Relaxed structures: In4AlPSb4

One point defect at a time was put into In4AlPSb4: In vacancy (site 3 of 4); Al-on-In antisite (site 4 of 4); Cu interstitial. The perfect cell has 30 atoms. Its lattice was held, and the atoms relaxed.

In4AlPSb4 (Cm), relaxed in r2SCAN:
{"group": "Cm", "cell": {"a": 14.786, "b": 4.495, "c": 11.002, "beta": 119.42}, "sites": [["Al", "2a", 0.3164, 0.5, 0.2026], ["In", "2a", 0.0063, 0, 0.0232], ["In", "2a", 0.084, 0.5, 0.3758], ["In", "2a", 0.1986, 0, 0.8037], ["In", "2a", 0.3933, 0, 0.5956], ["P", "2a", 0.4919, 0.5, 0.2485], ["Sb", "2a", 0.0972, 0.5, 0.6412], ["Sb", "2a", 0.2141, 0, 0.0701], ["Sb", "2a", 0.2928, 0.5, 0.4302], ["Sb", "2a", 0.4052, 0, 0.8592]]}

In4AlPSb4 (Cm), relaxed in PBEsol:
{"group": "Cm", "cell": {"a": 14.716, "b": 4.475, "c": 10.943, "beta": 119.47}, "sites": [["Al", "2a", 0.3168, 0.5, 0.2026], ["In", "2a", 0.0064, 0, 0.0236], ["In", "2a", 0.084, 0.5, 0.3753], ["In", "2a", 0.1983, 0, 0.8038], ["In", "2a", 0.3932, 0, 0.5958], ["P", "2a", 0.4928, 0.5, 0.249], ["Sb", "2a", 0.097, 0.5, 0.6407], ["Sb", "2a", 0.2138, 0, 0.0701], ["Sb", "2a", 0.2927, 0.5, 0.43], ["Sb", "2a", 0.405, 0, 0.8592]]}

A neutral In vacancy (site 3 of 4) in In4AlPSb4 (Cm), 30-atom cell, relaxed in r2SCAN:
29
Lattice="7.3929 -6.7429 -0.0107 7.3929 6.7429 -0.0107 -5.3905 0 9.5906" pbc="T T T"
Sb 8.588 -4.495 1.314
Sb 8.017 -0.012 1.392
Sb 8.017 4.507 1.392
In 3.413 -2.12 1.936
In 10.806 -0.128 1.926
Sb 3.865 0.397 3.258
Sb 3.865 4.098 3.258
Sb 4.122 -4.495 3.371
In 6.96 -4.495 3.727
In 6.624 0.005 3.879
In 6.624 4.49 3.879
Sb 7.366 -2.277 5.443
Sb -0.027 0.029 5.454
Sb 7.377 2.248 5.456
In 2.839 -4.495 5.94
In 2.82 0.014 5.89
In 2.82 4.481 5.89
P 3.471 -2.224 7.168
P -3.922 -0.024 7.179
P 3.399 2.248 7.236
Al 5.807 -2.296 7.671
Al -1.586 0.048 7.681
Al 5.777 2.248 7.666
Sb -0.762 -2.248 8.95
Sb 6.631 0 8.939
Sb -1.025 2.248 9.161
In 2.105 -6.684 9.392
In 2.105 -2.306 9.392
In 1.909 2.248 9.411

A neutral In vacancy (site 3 of 4) in In4AlPSb4 (Cm), 30-atom cell, relaxed in PBEsol:
29
Lattice="7.3579 -6.7122 -0.0127 7.3579 6.7122 -0.0127 -5.3677 0 9.5364" pbc="T T T"
Sb 8.628 -4.475 1.332
Sb 7.981 -0.015 1.389
Sb 7.981 4.49 1.389
In 3.407 -2.097 1.929
In 10.765 -0.141 1.916
Sb 3.816 0.472 3.182
Sb 3.816 4.003 3.182
Sb 4.101 -4.475 3.351
In 6.929 -4.475 3.684
In 6.563 0.004 3.854
In 6.563 4.471 3.854
Sb 7.323 -2.269 5.407
Sb -0.035 0.032 5.419
Sb 7.332 2.237 5.423
In 2.807 0.016 5.828
In 2.807 4.459 5.828
In 2.826 -4.475 5.909
P 3.454 -2.209 7.119
P -3.904 -0.028 7.131
P 3.36 2.237 7.181
Al 5.786 -2.305 7.648
Al 5.733 2.237 7.624
Al -1.572 0.068 7.661
Sb -0.747 -2.238 8.899
Sb 6.611 0 8.886
Sb -1.038 2.237 9.204
In 2.109 -6.637 9.344
In 2.109 -2.313 9.344
In 1.894 2.237 9.353

A neutral Al-on-In antisite (site 4 of 4) in In4AlPSb4 (Cm), 30-atom cell, relaxed in r2SCAN:
30
Lattice="7.3929 -6.7429 -0.0107 7.3929 6.7429 -0.0107 -5.3905 0 9.5906" pbc="T T T"
Sb 8.058 -4.507 1.346
Sb 8.058 4.507 1.346
Sb 7.966 0 1.454
In 3.431 -2.233 1.874
In 10.749 0 1.887
In 3.431 2.233 1.874
Sb 4.022 -4.491 3.436
Sb 4.147 0 3.445
Sb 4.022 4.491 3.436
In 6.794 -4.474 3.866
Al 6.779 0 3.874
In 6.794 4.474 3.866
Sb 7.352 -2.152 5.382
Sb 0.005 0 5.446
Sb 7.352 2.152 5.382
In 2.759 -4.502 5.973
In 2.805 0 5.959
In 2.759 4.502 5.973
P 3.444 -2.247 7.206
P -3.932 0 7.209
P 3.444 2.247 7.206
Al 5.804 -2.235 7.604
Al -1.573 0 7.637
Al 5.804 2.235 7.604
Sb -0.774 -2.26 8.892
Sb 6.577 0 8.917
Sb -0.774 2.26 8.892
In 9.412 0 9.348
In 2.043 -2.236 9.393
In 2.043 2.236 9.393

A neutral Al-on-In antisite (site 4 of 4) in In4AlPSb4 (Cm), 30-atom cell, relaxed in PBEsol:
30
Lattice="7.3579 -6.7122 -0.0127 7.3579 6.7122 -0.0127 -5.3677 0 9.5364" pbc="T T T"
Sb 8.023 -4.487 1.335
Sb 8.023 4.487 1.335
Sb 7.931 0 1.436
In 3.418 -2.222 1.863
In 10.7 0 1.873
In 3.418 2.222 1.863
Sb 4.001 -4.47 3.418
Sb 4.125 0 3.427
Sb 4.001 4.47 3.418
In 6.762 -4.455 3.841
Al 6.751 0 3.847
In 6.762 4.455 3.841
Sb 7.318 -2.144 5.35
Sb 0.003 0 5.416
Sb 7.318 2.144 5.35
In 2.743 -4.48 5.942
In 2.788 0 5.926
In 2.743 4.48 5.942
P 3.416 -2.237 7.158
P -3.925 0 7.164
P 3.416 2.237 7.158
Al 5.77 -2.225 7.559
Al -1.573 0 7.596
Al 5.77 2.225 7.559
Sb -0.768 -2.25 8.841
Sb -0.768 2.25 8.841
Sb 6.547 0 8.864
In 2.033 -2.227 9.335
In 9.365 0 9.288
In 2.033 2.227 9.335

A neutral Cu interstitial in In4AlPSb4 (Cm), 30-atom cell, relaxed in r2SCAN:
31
Lattice="7.3929 -6.7429 -0.0107 7.3929 6.7429 -0.0107 -5.3905 0 9.5906" pbc="T T T"
Sb 8.08 -4.535 1.392
Sb 8.062 -0.021 1.418
Sb 8.064 4.478 1.384
In 3.425 -2.203 1.926
In 10.818 -0.031 1.923
In 3.441 2.221 1.951
Sb 4.014 -4.506 3.491
Sb 4.052 -0.011 3.531
Sb 4.04 4.476 3.506
In 6.832 -4.492 3.915
In 6.825 -0.045 3.938
In 6.812 4.462 3.905
Cu 4.854 -6.087 5.452
Sb 7.418 -2.275 5.536
Sb 0.049 -0.042 5.509
Sb 7.382 2.216 5.506
In 2.747 -4.426 6.102
In 2.879 0.006 6.108
In 2.824 4.439 6.066
P -3.865 -0.051 7.239
P 3.497 -2.249 7.296
P 3.499 2.24 7.294
Al 5.839 -2.294 7.704
Al 5.836 2.218 7.704
Al -1.517 -0.049 7.75
Sb -0.727 -2.3 8.98
Sb 6.614 -0.036 8.953
Sb -0.749 2.213 8.985
In 9.423 -0.011 9.397
In 2.061 2.219 9.438
In 2.079 -2.267 9.453

A neutral Cu interstitial in In4AlPSb4 (Cm), 30-atom cell, relaxed in PBEsol:
31
Lattice="7.3579 -6.7122 -0.0127 7.3579 6.7122 -0.0127 -5.3677 0 9.5364" pbc="T T T"
Sb 8.044 -4.511 1.389
Sb 8.029 -0.021 1.407
Sb 8.029 4.46 1.369
In 3.413 -2.179 1.909
In 10.774 -0.017 1.908
In 3.43 2.235 1.953
Sb 3.984 -4.473 3.474
Sb 4.031 0.001 3.514
Sb 4.031 4.482 3.503
In 6.786 -4.484 3.895
In 6.794 -0.048 3.912
In 6.795 4.443 3.884
Cu 4.817 -6.136 5.367
Sb 7.375 -2.271 5.5
Sb 0.061 -0.042 5.482
Sb 7.35 2.202 5.473
In 2.797 4.419 6.037
In 2.74 -4.421 6.071
In 2.873 0.002 6.08
P -3.862 -0.048 7.189
P 3.468 2.23 7.249
P 3.469 -2.244 7.251
Al 5.805 -2.285 7.662
Al -1.518 -0.044 7.701
Al 5.801 2.209 7.657
Sb -0.723 -2.287 8.923
Sb 6.587 -0.035 8.895
Sb -0.75 2.204 8.94
In 9.381 -0.004 9.338
In 2.067 -2.257 9.398
In 2.045 2.207 9.383
